Relaxed structures from a DFT study of interstitial Al in SnO (P4/nmm)

They can include metastable forms and reference structures, such as a clean host or a free molecule. Learned potentials proposed many of the starting structures, and made any amorphous part.

A periodic cell (1 Al, 24 O and 24 Sn atoms, charge -2, net moment 1 μB), relaxed in HSE06:
49
Lattice="7.5891 -3.7946 4.7668 3.7946 7.5891 -4.7668 -3.7946 7.5891 4.7668" pbc="T T T"
Sn 2.9 10.451 -1.228
Sn 6.608 6.623 -1.097
Sn 2.838 6.444 -1.049
O 2.859 8.429 -0.133
O 1.114 10.468 -0.114
O 0.968 6.52 0.03
O 8.538 6.638 0.022
Al 2.867 2.828 0.109
O 10.408 4.743 0.073
O 6.598 4.77 0.094
O 4.696 6.55 0.096
O 6.537 8.489 0.1
O 4.654 10.361 0.075
O 1.009 2.792 0.417
O 2.905 1.029 0.517
O 4.722 2.861 0.485
O 2.848 4.633 0.54
Sn 8.532 4.73 1.15
Sn 0.985 8.549 1.093
Sn 4.633 8.499 1.161
Sn 0.957 12.33 1.177
Sn 0.876 0.792 1.335
Sn 4.892 0.848 1.385
Sn 0.841 4.818 1.381
Sn 4.839 4.827 1.419
Sn -0.872 10.5 2.381
Sn 6.656 10.533 3.513
Sn 6.654 2.765 3.594
Sn 2.78 6.644 3.595
Sn -0.909 6.818 3.65
Sn 2.78 2.804 3.677
Sn 6.678 6.68 3.665
Sn 2.706 10.466 3.727
Sn 6.79 -0.974 3.758
O -0.816 4.831 4.531
O 4.709 2.638 4.581
O 2.63 4.716 4.617
O -2.813 6.851 4.592
O 6.675 8.713 4.646
O 6.686 4.621 4.671
O 4.647 6.656 4.656
O 4.677 10.519 4.679
O 6.68 0.889 4.827
O 0.947 6.747 4.835
O 2.8 8.578 4.753
Sn 0.891 4.761 5.839
Sn 4.785 8.573 5.84
Sn 4.719 0.958 5.885
Sn 4.895 4.85 6.016

A periodic cell (1 Al, 24 O and 24 Sn atoms, charge +2, net moment 1 μB), relaxed in DD-RSH-CAM:
49
Lattice="7.5891 -3.7946 4.7668 3.7946 7.5891 -4.7668 -3.7946 7.5891 4.7668" pbc="T T T"
Sn 2.91 10.452 -1.186
Sn 2.869 6.499 -0.962
Sn 6.626 6.59 -1.033
O 0.981 10.447 -0.236
O 2.837 8.531 0.002
O 6.628 8.536 0.014
O 2.824 12.365 0.018
O 6.61 4.692 0.124
O 10.463 4.737 0.126
O 0.947 6.63 0.103
O 4.727 6.607 0.146
O 8.539 6.607 0.05
O 0.933 14.244 0.12
Al 2.815 2.814 0.218
O 4.651 2.803 0.408
O 2.83 4.649 0.421
O 2.814 0.992 0.468
O 0.999 2.832 0.466
Sn 0.922 8.594 0.921
Sn 0.917 12.287 0.947
Sn 8.551 4.717 1.177
Sn 4.726 8.57 1.154
Sn 0.833 0.834 1.418
Sn 4.844 0.837 1.396
Sn 0.835 4.837 1.39
Sn 4.819 4.8 1.369
Sn -1.003 10.398 2.366
Sn 6.689 6.673 3.374
Sn 6.706 2.736 3.602
Sn 2.739 6.703 3.61
Sn 6.688 10.552 3.594
Sn 2.823 2.825 3.679
Sn 6.752 -0.964 3.828
Sn -0.962 6.786 3.813
Sn 2.709 10.434 3.787
O 6.677 4.71 4.475
O 4.741 6.686 4.463
O 6.691 8.592 4.487
O 4.753 2.861 4.723
O 2.863 4.788 4.736
O 4.762 10.425 4.714
O 0.96 2.878 4.794
O 6.66 0.936 4.878
O 0.929 6.675 4.877
O 2.855 8.537 4.879
Sn 4.802 4.795 5.592
Sn 4.842 8.523 5.649
Sn 4.724 0.952 5.914
Sn 0.94 4.747 5.929

A periodic cell (1 Al, 24 O and 24 Sn atoms, charge +1), relaxed in DD-RSH-CAM:
49
Lattice="7.5891 -3.7946 4.7668 3.7946 7.5891 -4.7668 -3.7946 7.5891 4.7668" pbc="T T T"
Sn 2.921 10.445 -1.181
Sn 2.878 6.498 -0.968
Sn 6.614 6.582 -1.017
O 1.018 10.446 -0.231
O 2.858 8.526 -0.002
O 6.613 8.516 0.032
O 4.755 10.452 0.049
Al 2.824 2.819 0.105
O 6.597 4.703 0.147
O 10.467 4.742 0.13
O 0.955 6.603 0.084
O 8.533 6.601 0.061
O 0.959 14.273 0.083
O 4.727 6.598 0.168
O 2.836 0.999 0.447
O 1.005 2.828 0.443
O 4.656 2.82 0.412
O 2.836 4.649 0.422
Sn 0.931 8.578 0.943
Sn 0.934 12.309 0.954
Sn 8.551 4.714 1.181
Sn 4.719 8.56 1.173
Sn 0.861 0.845 1.397
Sn 4.837 0.855 1.386
Sn 0.852 4.823 1.381
Sn 4.804 4.789 1.39
Sn -0.977 10.419 2.271
Sn 6.674 6.67 3.479
Sn 6.702 2.724 3.606
Sn 2.734 6.707 3.611
Sn 6.685 10.566 3.586
Sn 2.814 2.812 3.683
Sn 6.752 -0.965 3.822
Sn -0.941 6.786 3.789
Sn 2.705 10.454 3.777
O 6.667 4.664 4.499
O 4.689 6.69 4.495
O 6.687 8.64 4.498
O 4.734 2.822 4.721
O 2.833 4.772 4.723
O 4.755 10.465 4.7
O -0.943 4.773 4.767
O 6.656 0.926 4.884
O 0.937 6.677 4.884
O 2.823 8.561 4.852
Sn 4.78 4.774 5.635
Sn 4.823 8.549 5.678
Sn 4.718 0.945 5.92
Sn 0.944 4.747 5.926

A periodic cell (1 Al, 24 O and 24 Sn atoms, net moment 1 μB), relaxed in DD-RSH-CAM:
49
Lattice="7.5891 -3.7946 4.7668 3.7946 7.5891 -4.7668 -3.7946 7.5891 4.7668" pbc="T T T"
Sn 2.909 10.442 -1.195
Sn 2.862 6.478 -0.972
Sn 6.616 6.593 -1.041
O 1.05 10.466 -0.189
O 8.516 2.874 -0.027
O 2.846 8.499 -0.02
O 4.726 10.412 0.045
Al 2.836 2.823 0.097
O 6.603 4.728 0.14
O 10.442 4.733 0.108
O 0.957 6.592 0.101
O 4.72 6.585 0.145
O 8.542 6.617 0.061
O 6.597 8.514 0.052
O 1.005 2.812 0.428
O 4.674 2.834 0.434
O 2.858 1.009 0.452
O 2.836 4.645 0.457
Sn 0.939 8.583 0.976
Sn 0.99 12.365 1.017
Sn 8.55 4.727 1.182
Sn 4.702 8.546 1.17
Sn 0.866 0.821 1.359
Sn 4.843 0.852 1.388
Sn 0.845 4.816 1.381
Sn 4.816 4.804 1.398
Sn -0.943 10.446 2.291
Sn 6.696 2.74 3.61
Sn 2.747 6.696 3.613
Sn 6.673 6.674 3.564
Sn 6.66 10.542 3.561
Sn 2.798 2.797 3.67
Sn -0.924 6.817 3.727
Sn 6.761 -0.974 3.808
Sn 2.709 10.457 3.789
O 4.668 6.671 4.548
O 6.672 4.653 4.556
O 6.68 8.658 4.557
O 4.734 2.774 4.656
O -0.889 4.795 4.671
O 2.771 4.751 4.672
O -2.828 6.733 4.735
O 2.825 8.564 4.85
O 6.671 0.919 4.866
O 0.945 6.708 4.872
Sn 4.752 4.739 5.739
Sn 4.814 8.54 5.723
Sn 4.721 0.954 5.902
Sn 0.931 4.748 5.875

A periodic cell (1 Al, 24 O and 24 Sn atoms, charge +3), relaxed in DD-RSH-CAM:
49
Lattice="7.5891 -3.7946 4.7668 3.7946 7.5891 -4.7668 -3.7946 7.5891 4.7668" pbc="T T T"
Sn 2.871 6.564 -1.161
Sn 6.619 6.293 -1.131
Sn 2.842 10.488 -1.143
Sn 2.815 2.749 -0.989
O 1.009 6.592 -0.067
O 2.973 8.511 -0.094
O 4.849 2.713 -0.006
O 0.774 2.865 0.008
O 2.859 4.62 0.009
O 6.688 4.585 -0.036
O 4.827 6.482 -0.028
O 8.383 6.657 -0.029
O 1.037 10.406 0.013
O 0.801 14.351 0.034
O 2.719 1.035 0.568
Sn 4.812 8.543 0.937
Sn 0.503 0.999 1.073
Sn 5.1 0.968 1.146
Sn 4.725 4.653 1.124
Sn 8.506 4.679 1.13
Sn 0.9 4.774 1.102
Sn 1.047 8.509 1.107
Sn 0.935 12.335 1.08
Al 2.776 1.014 2.378
Sn 6.612 10.394 3.544
Sn 6.537 -0.852 3.61
Sn 6.639 2.891 3.648
Sn 6.717 6.57 3.594
Sn 2.934 6.711 3.61
Sn 2.946 10.323 3.599
Sn 2.794 3.28 3.678
Sn -1 6.796 3.765
O 2.72 1.027 4.2
O 6.466 -2.766 4.637
O 0.946 3.033 4.745
O 4.618 2.991 4.703
O -1.009 4.896 4.729
O 4.857 6.623 4.716
O 6.742 8.486 4.654
O 6.524 1.037 4.799
O 6.712 4.689 4.811
O 2.787 4.946 4.816
O 0.95 6.82 4.771
O 3.019 8.494 4.833
O 4.831 10.353 4.781
Sn 4.615 1.011 5.757
Sn 4.828 4.815 5.931
Sn 0.874 4.873 5.89
Sn 4.956 8.489 5.894

A periodic cell (1 Al, 24 O and 24 Sn atoms, charge -1), relaxed in DD-RSH-CAM:
49
Lattice="7.5891 -3.7946 4.7668 3.7946 7.5891 -4.7668 -3.7946 7.5891 4.7668" pbc="T T T"
Sn 2.904 10.469 -1.203
Sn 6.612 6.62 -1.063
Sn 2.847 6.473 -0.979
O 1.092 10.485 -0.148
O 8.459 2.878 0.031
O 8.55 6.645 0.048
O 2.821 8.444 -0.032
Al 2.859 2.823 0.087
O 10.393 4.729 0.092
O 6.607 4.774 0.129
O 0.972 6.574 0.115
O 4.7 6.562 0.121
O 6.551 8.496 0.099
O 4.668 10.358 0.072
O 1.016 2.783 0.397
O 2.901 1.034 0.479
O 4.705 2.855 0.454
O 2.838 4.623 0.494
Sn 0.956 8.561 1.009
Sn 0.964 12.36 1.111
Sn 8.539 4.74 1.184
Sn 4.668 8.522 1.177
Sn 0.884 0.804 1.314
Sn 4.856 0.843 1.385
Sn 0.845 4.795 1.371
Sn 4.823 4.82 1.4
Sn -0.895 10.473 2.309
Sn 6.675 10.543 3.537
Sn 6.671 2.74 3.607
Sn 2.759 6.654 3.618
Sn 6.686 6.693 3.629
Sn 2.778 2.793 3.685
Sn -0.906 6.806 3.669
Sn 6.754 -0.987 3.788
Sn 2.717 10.469 3.808
O 4.735 2.645 4.548
O 6.679 4.619 4.609
O 2.642 4.729 4.596
O -0.818 4.821 4.562
O 4.645 6.649 4.604
O -2.818 6.84 4.591
O 6.677 8.702 4.611
O 6.705 0.898 4.831
O 2.836 8.572 4.841
O 0.953 6.752 4.85
Sn 0.908 4.754 5.828
Sn 4.79 8.55 5.769
Sn 4.724 0.968 5.865
Sn 4.864 4.817 5.9

A periodic cell (1 Al, 24 O and 24 Sn atoms, charge -3), relaxed in DD-RSH-CAM:
49
Lattice="7.5891 -3.7946 4.7668 3.7946 7.5891 -4.7668 -3.7946 7.5891 4.7668" pbc="T T T"
Sn 6.552 6.556 -1.086
Sn 2.907 10.434 -1.127
Sn 2.892 6.401 -0.982
O 4.328 2.829 -0.767
O 2.941 8.434 -0.103
O 1.094 10.417 -0.115
O 6.515 8.533 0.033
O 6.525 4.53 0.111
O 0.967 6.518 0.057
O 8.28 6.569 0.113
Al 2.86 2.818 0.247
O 4.763 6.5 0.154
O 4.656 10.449 0.16
O 2.81 1.011 0.519
O 2.865 4.635 0.533
O 1.074 2.867 0.599
Sn 8.559 4.73 1.075
Sn 0.946 8.573 1.148
Sn 0.968 12.328 1.12
Sn 4.668 8.483 1.166
Sn 0.821 0.823 1.402
Sn 0.85 4.856 1.448
Sn 4.934 0.922 1.493
Sn 4.859 4.71 1.495
Sn -0.968 10.422 2.379
Sn 2.602 10.478 3.521
Sn 6.723 10.525 3.539
Sn 6.711 2.727 3.63
Sn 6.645 6.655 3.621
Sn 7.193 -0.92 3.652
Sn 2.735 2.801 3.68
Sn 2.822 6.747 3.657
Sn -0.921 6.906 3.773
O 6.636 4.608 4.625
O 6.707 8.641 4.567
O 4.907 10.591 4.624
O 4.683 2.706 4.654
O 2.782 4.72 4.718
O -0.892 4.867 4.705
O 6.749 -2.688 4.779
O -2.863 6.735 4.796
O 4.715 6.722 4.775
O 2.799 8.749 4.784
O 6.678 0.826 4.894
O 0.987 6.778 4.861
Sn 4.733 4.629 5.812
Sn 4.815 8.745 5.798
Sn 4.679 0.856 5.884
Sn 0.91 4.818 5.913

A periodic cell (1 Al, 24 O and 24 Sn atoms, charge -2, net moment 1 μB), relaxed in DD-RSH-CAM:
49
Lattice="7.5891 -3.7946 4.7668 3.7946 7.5891 -4.7668 -3.7946 7.5891 4.7668" pbc="T T T"
Sn 2.9 10.454 -1.215
Sn 6.603 6.619 -1.081
Sn 2.839 6.447 -1.026
O 8.468 2.928 -0.073
O 2.854 8.427 -0.117
O 1.121 10.477 -0.113
O 0.972 6.524 0.047
O 8.544 6.642 0.027
Al 2.864 2.829 0.111
O 10.403 4.741 0.069
O 6.605 4.779 0.105
O 4.694 6.543 0.097
O 6.529 8.475 0.105
O 4.646 10.356 0.08
O 1.014 2.786 0.404
O 2.908 1.047 0.513
O 4.714 2.866 0.469
O 2.84 4.619 0.537
Sn 8.535 4.731 1.145
Sn 1 8.53 1.07
Sn 0.967 12.342 1.144
Sn 4.635 8.498 1.151
Sn 0.885 0.798 1.311
Sn 4.883 0.854 1.366
Sn 0.846 4.809 1.367
Sn 4.831 4.823 1.4
Sn -0.878 10.499 2.354
Sn 6.665 10.538 3.525
Sn 6.648 2.761 3.62
Sn 2.781 6.636 3.619
Sn 2.777 2.797 3.701
Sn 6.684 6.686 3.693
Sn -0.9 6.811 3.655
Sn 6.777 -0.973 3.771
Sn 2.702 10.473 3.753
O -0.802 4.829 4.529
O 4.704 2.613 4.571
O 2.608 4.71 4.608
O -2.805 6.869 4.574
O 6.684 8.721 4.644
O 6.685 4.614 4.677
O 4.644 6.655 4.66
O 6.687 0.888 4.833
O 0.949 6.75 4.842
O 2.802 8.586 4.765
Sn 0.889 4.755 5.829
Sn 4.768 8.594 5.813
Sn 4.715 0.953 5.873
Sn 4.904 4.861 5.996

A periodic cell (24 O and 24 Sn atoms), relaxed in HSE06:
48
Lattice="7.5891 -3.7946 4.7668 3.7946 7.5891 -4.7668 -3.7946 7.5891 4.7668" pbc="T T T"
Sn 2.837 2.84 -1.177
Sn 2.839 6.631 -1.171
Sn 6.637 6.637 -1.172
Sn 2.84 10.43 -1.17
O 0.942 2.838 -0.034
O 4.738 2.843 -0.036
O 2.839 4.728 -0.03
O 6.639 4.744 -0.035
O 0.946 6.636 -0.029
O 4.736 6.631 -0.036
O 2.838 8.53 -0.041
O 0.946 10.437 -0.034
Sn 0.94 0.95 1.1
Sn 4.744 0.945 1.104
Sn 0.944 4.739 1.103
Sn 4.741 4.739 1.102
Sn 8.532 4.739 1.107
Sn 0.947 8.537 1.106
Sn 4.733 8.534 1.105
Sn 0.941 12.334 1.1
Sn 6.636 -0.954 3.591
Sn 2.834 2.837 3.589
Sn 6.639 2.843 3.595
Sn -0.957 6.639 3.601
Sn 2.841 6.634 3.595
Sn 6.633 6.633 3.6
Sn 2.839 10.431 3.595
Sn 6.624 10.428 3.597
O 6.625 -2.85 4.731
O 4.74 -0.946 4.737
O 2.833 0.946 4.737
O 6.637 0.946 4.731
O 0.937 2.84 4.737
O 4.738 2.836 4.723
O -0.952 4.747 4.731
O 2.834 4.73 4.727
O 6.641 4.742 4.735
O -2.861 6.641 4.728
O 0.95 6.642 4.733
O 4.736 6.629 4.734
O -0.952 8.538 4.741
O 2.846 8.534 4.727
O 6.63 8.527 4.731
O 4.734 10.431 4.74
Sn 4.738 0.946 5.871
Sn 0.944 4.743 5.872
Sn 4.743 4.742 5.875
Sn 4.738 8.533 5.872

A periodic cell (24 O and 24 Sn atoms), relaxed in DD-RSH-CAM:
48
Lattice="7.5891 -3.7946 4.7668 3.7946 7.5891 -4.7668 -3.7946 7.5891 4.7668" pbc="T T T"
Sn 2.837 2.842 -1.152
Sn 2.837 6.639 -1.156
Sn 6.63 6.639 -1.154
Sn 2.837 10.434 -1.156
O 0.938 2.839 -0.034
O 4.741 2.846 -0.038
O 2.836 4.736 -0.036
O 6.637 4.745 -0.035
O 0.944 6.639 -0.031
O 4.732 6.636 -0.035
O 2.838 8.536 -0.039
O 0.944 10.436 -0.033
Sn 0.939 0.948 1.087
Sn 4.739 0.949 1.085
Sn 0.944 4.742 1.086
Sn 4.737 4.742 1.084
Sn 8.533 4.746 1.086
Sn 0.945 8.537 1.088
Sn 4.736 8.538 1.086
Sn 0.945 12.339 1.078
Sn 6.631 -0.95 3.611
Sn 2.834 2.842 3.611
Sn 6.635 2.841 3.611
Sn -0.956 6.638 3.614
Sn 2.836 6.636 3.608
Sn 6.632 6.637 3.612
Sn 2.841 10.433 3.612
Sn 6.63 10.433 3.613
O 6.627 -2.846 4.728
O 4.736 -0.942 4.731
O 2.834 0.948 4.735
O 6.638 0.948 4.731
O 0.936 2.845 4.735
O 4.737 2.847 4.728
O -0.953 4.748 4.73
O 2.838 4.736 4.732
O 6.637 4.741 4.734
O -2.857 6.642 4.729
O 0.947 6.643 4.735
O 4.732 6.634 4.732
O -0.956 8.536 4.738
O 2.842 8.536 4.727
O 6.627 8.534 4.734
O 4.737 10.434 4.738
Sn 4.739 0.952 5.85
Sn 0.943 4.744 5.852
Sn 4.739 4.744 5.854
Sn 4.733 8.536 5.856
